Relaxed structures: TiSi

Films of TiSi with (100) faces were cut to different thicknesses. Each has the bulk's composition, and bare surfaces. The in-plane lattice was held at the bulk's, and all atoms relaxed.

The (100) surface of TiSi (Cmmm), 7.2 Å film, relaxed in PBEsol (GPAW):
8
Lattice="3.7873 0 0 0 4.1346 0 0 0 18.4224" pbc="T T F"
Ti 0 0 6.471
Si 1.894 2.067 6.483
Si 1.894 0 8.234
Ti 0 2.067 8.36
Ti 0 0 10.063
Si 1.894 2.067 10.189
Si 1.894 0 11.939
Ti 0 2.067 11.951

The (100) surface of TiSi (Cmmm), 9.0 Å film, relaxed in PBEsol (GPAW):
10
Lattice="3.7873 0 0 0 4.1346 0 0 0 20.2298" pbc="T T F"
Ti 0 0 6.453
Si 1.894 2.067 6.46
Si 1.894 0 8.24
Ti 0 2.067 8.345
Ti 0 0 10.115
Si 1.894 2.067 10.115
Ti 0 2.067 11.884
Si 1.894 0 11.989
Ti 0 0 13.777
Si 1.894 2.067 13.769
